Computed properties of CsRbGa2BrCl5 (Imm2)

This crystal was derived from Cs2Tl2BrCl5 (I4mm; itself made from CsTlCl3 by substitution) by replacing 50% of the Cs by Rb in an ordered pattern, then replacing Tl by Ga.

Method
Structure relaxed by PBEsol in the program VASP. Also run on that structure: the hybrid HSE06@PBE (GPAW) and TPSS (VASP). Relaxed separately: the machine-learned potential PET-OMat-S+D3(BJ).

Computing times, on virtual CPUs of a shared server
Method | k-points | One run
PBEsol (VASP) | 4×4×4 | not given
TPSS (VASP) | 4×4×4 | not given
HSE06@PBE (GPAW) | 2×2×2 | 60 s on 2 CPUs
PET-OMat-S+D3(BJ) | n/a | under 1 s on 1 CPU
One run is the wall time to compute the 10-atom cell from scratch, at fixed geometry with those k-points, plus any analysis of its bands, orbitals and charges, which differs between methods.

The formation energy's elemental references include the Br2 molecule.

Properties
Method | Band gap (eV) | Formation energy (eV/atom) | Volume per atom (Å³)
PBEsol | 1.12 | −1.419 | 28.22
HSE06@PBE | 1.86 | n/a | n/a
PET-OMat-S+D3(BJ) | n/a | −1.634 | 29.19
TPSS | 1.27 | n/a | n/a

In PBEsol the gap is indirect; the valence edge is mainly Ga s, Cl p and Br p.

Stability
At 0 K, PET-OMat-S+D3(BJ) finds a vibration that is very soft or unstable.

Structure
Orthorhombic, Imm2 (No. 44), with a = 7.280 Å, b = 7.323 Å, c = 10.588 Å
Cl 8e (0.269, 0.270, 0.4980), 2a (0, 0, 0.7704)
Br 2a (0, 0, 0.2375)
Rb 2b (1/2, 0, 0.2519)
Cs 2b (0, 1/2, 0.2494)
Ga 2a (0, 0, 0.5046), 2a (0, 0, 0.9940)

Ga has 1 Br at 2.58 to 2.83 and 5 Cl at 2.37 to 2.81 Å.